Computed properties of Ag2HgSnSTe3 (Cc)

This crystal was modelled from Ag2CdSnSTe3 (Cm) by rearranging the Ag and Cd atoms into a pattern of space group Cc, then replacing Cd by Hg.

How was it computed?
We optimised the atoms and lattice with plane-wave r2SCAN in our DFT code, keeping the symmetry. For comparison we relaxed it with the hybrid HSE06 (VASP) and PBEsol (our DFT code).

Computing times, on virtual CPUs of a shared AMD EPYC server
Method | k-points | One run
r2SCAN (our DFT code) | 4×4×3 | 2.9 min on 2 CPUs
PBEsol (our DFT code) | 4×4×3 | 2.8 min on 1 CPU
mBJ (VASP) | 4×4×3 | not given
HISS (our DFT code) | 2×2×2 | 85 s on 2 CPUs
HSE06 (VASP) | 2×2×2 | not given
One run is the wall time to compute the 16-atom cell from scratch, at fixed geometry with those k-points, plus any analysis of its bands, orbitals and charges, which differs between methods. Semilocal runs correct the energies, forces and stresses of HISS (our DFT code) and HSE06 (VASP) for a coarse k-mesh, and a single run's time leaves them out.

Spin-orbit coupling is left out of the properties listed below, though the crystal holds Hg and Te. The formation energy's elemental references include the S8 molecule. The HSE06 k-mesh is coarse, which can put its gap about 0.1 eV off.

What does the calculation predict?
Property | r2SCAN | HSE06 | PBEsol
Band gap (eV) | n/a | 0.34 | n/a
Formation energy (eV/atom) | −0.201 | −0.246 | −0.123
Volume per atom (Å³) | 31.46 | 31.53 | 30.36
Bulk modulus (GPa) | 43 | n/a | 47
Shear modulus (GPa) | 13 | n/a | 13
Debye temperature from elasticity (K) | 152 | n/a | 155

The hybrid HISS in our DFT code disagrees on the band gap, giving 0.68 eV.

What is known of its stability?
At 0 K, PBEsol finds no imaginary vibration at the zone centre.

Where are the atoms?
The crystal is monoclinic, Cc (No. 9), with a = 12.493 Å, b = 9.028 Å, c = 8.927 Å, β = 91.0°. Its sites are S 4a (0.3700, 0.244, 0.506); Ag 4a (0.2475, 0.534, 0.004), 4a (0.4782, 0.240, 0.263); Hg 4a (0.2505, 0.008, 0.494); Sn 4a (0.4871, 0.236, 0.732); Te 4a (0.3619, 0.737, 0.488), 4a (0.1063, 0.001, 0.742), 4a (0.1202, 0.504, 0.251). Ag has 1 S at 2.52 to 2.58 and 3 Te at 2.76 to 2.84 Å; Sn has 1 S at 2.47 and 3 Te at 2.74 to 2.82 Å; Hg has 1 S at 2.60 and 3 Te at 2.81 to 2.87 Å.